Relaxed structures: HfTiSi2

The outermost plane of Ti on both faces of a (100) film of HfTiSi2 was replaced by V, Nb or W. The film has 16 atoms in its cell. They relaxed, at the in-plane lattice that an earlier step gave it.

A (100) film of HfTiSi2, about 7 Å thick (on the ordered crystal's own axes), relaxed in PBE (VASP):
16
Lattice="6.7159 0 0 0 5.1429 0 0 0 18.5731" pbc="T T F"
Si 1.996 0.526 6.408
Si 5.187 2.029 6.409
Hf 6.182 4.572 6.648
Ti 2.826 3.14 6.707
Ti 3.836 0.642 8.303
Hf 0.487 1.935 8.304
Si 4.667 3.302 8.384
Si 1.46 4.425 8.379
Si 2.049 0.731 10.189
Si 5.256 1.854 10.194
Ti 2.88 3.214 10.271
Hf 6.229 4.506 10.269
Ti 3.89 0.569 11.866
Hf 0.534 2 11.925
Si 4.72 3.097 12.165
Si 1.529 4.6 12.164

A (100) film of HfTiSi2, about 7 Å thick (on the ordered crystal's own axes), with V for the outermost Ti, spin-polarized, relaxed in PBE (VASP):
16
Lattice="6.7159 0 0 0 5.1429 0 0 0 18.7566" pbc="T T F"
Si 2.04 0.535 6.503
Si 5.132 2.019 6.493
Hf 6.187 4.567 6.727
V 2.827 3.13 6.905
Ti 3.845 0.645 8.423
Hf 0.503 1.937 8.386
Si 4.672 3.302 8.469
Si 1.459 4.437 8.463
Si 2.044 0.731 10.288
Si 5.257 1.865 10.294
Ti 2.871 3.216 10.333
Hf 6.213 4.508 10.371
V 3.889 0.558 11.852
Hf 0.529 1.996 12.029
Si 4.676 3.107 12.253
Si 1.584 4.59 12.264

A (100) film of HfTiSi2, about 7 Å thick (on the ordered crystal's own axes), with Nb for the outermost Ti, relaxed in PBE (VASP):
16
Lattice="6.7159 0 0 0 5.1429 0 0 0 18.7566" pbc="T T F"
Si 2.033 0.557 6.466
Si 5.179 1.998 6.487
Hf 6.187 4.556 6.721
Nb 2.834 3.164 6.818
Ti 3.836 0.62 8.401
Hf 0.515 1.937 8.384
Si 4.695 3.29 8.478
Si 1.437 4.449 8.471
Si 2.021 0.719 10.278
Si 5.279 1.878 10.285
Ti 2.88 3.192 10.356
Hf 6.201 4.509 10.373
Nb 3.882 0.592 11.938
Hf 0.529 1.984 12.036
Si 4.683 3.128 12.291
Si 1.537 4.57 12.27

A (100) film of HfTiSi2, about 7 Å thick (on the ordered crystal's own axes), with W for the outermost Ti, relaxed in PBE (VASP):
16
Lattice="6.7159 0 0 0 5.1429 0 0 0 18.7566" pbc="T T F"
Si 2.105 0.562 6.461
Si 5.102 1.988 6.469
Hf 6.188 4.553 6.708
W 2.829 3.145 6.951
Ti 3.845 0.615 8.448
Hf 0.543 1.946 8.361
Si 4.714 3.289 8.474
Si 1.417 4.473 8.467
Si 2.002 0.718 10.283
Si 5.299 1.902 10.29
Ti 2.871 3.186 10.308
Hf 6.173 4.517 10.396
W 3.887 0.574 11.806
Hf 0.528 1.982 12.048
Si 4.611 3.134 12.296
Si 1.614 4.56 12.287
